Relaxed structures: Ba2Sr2Ca3

Films of Ba2Sr2Ca3 were cut with (001), (010) or (100) faces. Each has the bulk's composition, and bare surfaces. Indices refer to the conventional cell of the ordered crystal (P-1). The in-plane lattice was held at the bulk's, and all atoms relaxed.

Ba2Sr2Ca3 (P-1), relaxed in PBEsol:
{"group": "P-1", "cell": {"a": 3.964, "b": 9.877, "c": 9.986, "alpha": 117.67, "beta": 95.8, "gamma": 99.0}, "sites": [["Ba", "2i", 0.2848, 0.7175, 0.1394], ["Ca", "1a", 0, 0, 0], ["Ca", "2i", 0.4695, 0.5758, 0.7153], ["Sr", "2i", 0.1298, 0.8442, 0.5712]]}

The (001) surface of Ba2Sr2Ca3 (P-1), 17.4 Å film, relaxed in r2SCAN:
14
Lattice="4.0705 -0.0277 0 -1.6497 10.0016 0 0 0 29.1309" pbc="T T F"
Sr 0.163 4.543 6.214
Ca 2.355 7.704 7.776
Ba 2.384 1.537 8.768
Ca 0.804 5.006 10.09
Ba -0.346 8.585 11.369
Ca -0.194 2.173 12.646
Sr 2.195 5.56 13.866
Sr 0.718 9.423 15.265
Ca 0.686 2.836 16.485
Ba -0.812 6.425 17.762
Ca 3.758 -0.025 19.041
Ba 2.178 3.444 20.363
Ca 0.557 7.278 21.355
Sr 0.329 0.465 22.917

The (001) surface of Ba2Sr2Ca3 (P-1), 17.4 Å film, relaxed in PBEsol:
14
Lattice="3.9639 -0.0006 0 -1.5417 9.7568 0 0 0 29.1309" pbc="T T F"
Sr 0.22 4.32 6.506
Ca 2.352 7.528 7.941
Ba 2.365 1.472 8.973
Ca 0.86 4.892 10.238
Ba -0.377 8.369 11.466
Ca -0.202 2.124 12.701
Sr 2.138 5.465 13.915
Sr 0.795 9.186 15.216
Ca 0.714 2.771 16.43
Ba -0.653 6.283 17.665
Ca 3.615 0.001 18.893
Ba 2.11 3.422 20.158
Ca 0.582 7.123 21.19
Sr 0.291 0.574 22.625

The (010) surface of Ba2Sr2Ca3 (P-1), 17.0 Å film, relaxed in r2SCAN:
14
Lattice="10.3028 0.0809 0 -0.3677 4.0539 0 0 0 28.6954" pbc="T T F"
Ca 5.678 3.203 6.68
Ba 2.209 0.147 7.246
Sr 8.725 1.392 8.723
Ca 4.807 1.549 9.924
Sr 1.23 3.013 11.283
Ba 7.403 3.587 12.379
Ca 4.06 0.904 13.83
Ca 0.255 1.242 14.866
Ba 6.847 2.693 16.316
Sr 2.717 3.187 17.413
Ca 9.811 0.678 18.772
Sr 5.893 0.834 19.973
Ba 2.106 1.998 21.45
Ca 8.572 3.077 22.016

The (010) surface of Ba2Sr2Ca3 (P-1), 17.0 Å film, relaxed in PBEsol:
14
Lattice="9.9865 -0.0161 0 -0.3937 3.9443 0 0 0 28.6954" pbc="T T F"
Ca 5.335 3.064 6.823
Ba 2.021 0.158 7.44
Sr 8.326 1.304 8.868
Ca 4.578 1.537 10.063
Sr 1.074 2.894 11.341
Ba 7.13 3.507 12.45
Ca 3.919 0.762 13.824
Ca 0.244 1.283 14.872
Ba 6.626 2.467 16.246
Sr 2.695 3.097 17.354
Ca 9.572 0.493 18.632
Sr 5.823 0.726 19.827
Ba 2.142 1.888 21.256
Ca 8.421 2.91 21.872

The (100) surface of Ba2Sr2Ca3 (P-1), 7.7 Å film, relaxed in r2SCAN:
14
Lattice="10.1365 -0.0028 0 -4.7954 9.1189 0 0 0 20.4585" pbc="T T F"
Ba 7.107 2.132 6.698
Sr -3.134 6.331 7.187
Ca 2.905 7.122 7.217
Ca 0.114 0.427 8.738
Sr 0.251 4.667 9.099
Ca 4.283 4.155 9.394
Ba -0.303 9.01 9.359
Ba 7.554 2.469 11.099
Ca 2.968 7.325 11.065
Sr -3.136 6.815 11.36
Ca 1.796 1.936 11.721
Ca 4.346 4.358 13.242
Sr 0.248 5.151 13.272
Ba 4.939 0.228 13.76

The (100) surface of Ba2Sr2Ca3 (P-1), 7.7 Å film, relaxed in PBEsol:
14
Lattice="9.8779 0.0184 0 -4.654 8.8358 0 0 0 20.4585" pbc="T T F"
Ba 6.867 2.038 6.852
Sr -3.012 6.102 7.253
Ca 2.851 6.88 7.261
Ca 0.194 0.483 8.692
Sr 0.25 4.553 9.164
Ba -0.295 8.71 9.407
Ca 4.144 3.965 9.467
Ca 2.945 7.185 10.992
Ba 7.385 2.441 11.051
Sr -3.038 6.579 11.295
Ca 1.672 1.814 11.766
Ca 4.238 4.27 13.197
Sr 0.224 5.031 13.206
Ba 4.877 0.277 13.607
